Crystal record: Cs2Ba2AsSb (P4mm)

This crystal was derived from Cs2Sr2AsSb (P4mm) by replacing Sr by Ba.

Structure relaxed by PBEsol in the program VASP. Also run on that structure: the hybrid HSE06 (VASP). Relaxed separately: the machine-learned potential SevenNet-0.

Computing times, on virtual CPUs of a shared Intel Xeon server
Method | k-points | One run
PBEsol (VASP) | 5×5×3 | 1.9 min on 1 CPU
SCAN+rVV10 (VASP) | 5×5×3 | 4.4 min on 1 CPU
r2SCAN (VASP) | 5×5×3 | 4 min on 1 CPU
M06-2X (VASP) | 3×3×2 | 4.8 min on 2 CPUs
HSE06 (VASP) | 3×3×2 | 4 min on 2 CPUs
SevenNet-0 | n/a | under 1 s on 1 CPU
One run is the wall time to compute the 6-atom cell from scratch, at fixed geometry with those k-points, plus any analysis of its bands, orbitals and charges, which differs between methods. Semilocal runs correct the energies, forces and stresses of HSE06 (VASP) for a coarse k-mesh, and a single run's time leaves them out.

Spin-orbit coupling is left out of the properties listed below, though the crystal holds Sb. The HSE06 k-mesh is coarse, which can put its gap about 0.1 eV off.

Property | PBEsol | HSE06 | SevenNet-0
Band gap (eV) | 0.90 | 1.62 | n/a
Formation energy (eV/atom) | −0.763 | n/a | −0.760
Volume per atom (Å³) | 46.84 | n/a | 49.83
Bulk modulus (GPa) | n/a | n/a | 15
Harmonic-mean electron mass (m_e) | 0.265 | 0.281 | n/a

In PBEsol the gap is direct; the valence edge is mainly Sb p and As p; the conduction edge is mainly Sb s, Cs s and As s. M06-2X typically makes a semiconductor's gap 2.3 eV too wide. The hybrid M06-2X in the program VASP disagrees on the band gap, giving 3.16 eV. r2SCAN in the program VASP disagrees on the formation energy, giving −0.965 eV/atom.

At 0 K, r2SCAN in the program VASP finds no imaginary vibration at the zone centre, though SevenNet-0 finds a vibration that is very soft or unstable.

The crystal is tetragonal (P4mm). Its primitive cell in JSON:
{"lattice_angstrom": [[5.7245, 0.0, 0.0], [0.0, 5.7245, 0.0], [0.0, 0.0, 8.5754]], "species": ["As", "Ba", "Ba", "Sb", "Cs", "Cs"], "fractional": [[0.5, 0.5, 0.8231], [0.5, 0.0, 0.641], [0.0, 0.5, 0.641], [0.0, 0.0, 0.4208], [0.0, 0.0, 0.9994], [0.5, 0.5, 0.2454]]}